Monoclinic Ta4Pt4SiGe3 from first principles

This crystal was derived from VPtGe (P21/m) by replacing V by Ta, then replacing 25% of the Ge by Si in an ordered pattern.

Method
We optimised the atoms and lattice with plane-wave r2SCAN in our DFT code, keeping the symmetry. For comparison we relaxed it with the machine-learned potential MACE-MPA-0 and SOGGA (VASP).

Computing times, on virtual CPUs of a shared AMD EPYC server
Method | k-points | One run
r2SCAN (our DFT code) | 6×6×5 | 3 min on 1 CPU
SOGGA (VASP) | 6×6×5 | not given
r2SCAN+SOC (our DFT code) | 6×6×5 | 2.1 min on 4 CPUs
MACE-MPA-0 | n/a | under 1 s on 1 CPU
One run is the wall time to compute the 12-atom cell from scratch, at fixed geometry with those k-points, plus any analysis of its bands, orbitals and charges, which differs between methods.

SOGGA is a GGA for solids, which keeps the gradient expansion to second order. The density of states is a broadened average over interpolated bands, and can be 20% or more from the value at the Fermi level itself.

Structure
The crystal is monoclinic (Cm). Its primitive cell in POSCAR format:
Ta4Pt4SiGe3
1.0
-4.2319 3.5154 0.015
-4.2319 -3.5154 0.015
2.9933 0 6.4344
Ta Si Ge Pt
4 1 3 4
Direct
0.4979 0.7479 0.4939
0.9978 0.2478 0.4907
0.0007 0.7497 0.5049
0.4997 0.2507 0.5049
0.1414 0.3914 0.1816
0.6349 0.8849 0.1803
0.3611 0.1137 0.8183
0.8637 0.6111 0.8183
0.3833 0.6333 0.8384
0.8929 0.1429 0.85
0.1151 0.8614 0.1593
0.6114 0.3651 0.1593

Properties
Property | r2SCAN | MACE-MPA-0 | SOGGA
Formation energy (eV/atom) | −0.419 | −0.415 | −0.482
Volume per atom (Å³) | 15.98 | 16.51 | 15.57
Bulk modulus (GPa) | 200 | 153 | n/a
Density of states within 0.4 eV of E_F (states/eV per atom) | 0.33 | n/a | 0.34
Shear modulus (GPa) | 79 | 51 | n/a

It has no band gap in r2SCAN, and the states at the Fermi level are mainly Ta d and Pt d.

Stability
At 0 K, PBEsol in our DFT code finds no imaginary vibration at the zone centre. Its r2SCAN energy of mixing from TaPtGe and TaPtSi in the P21/m structure is +6 meV/atom.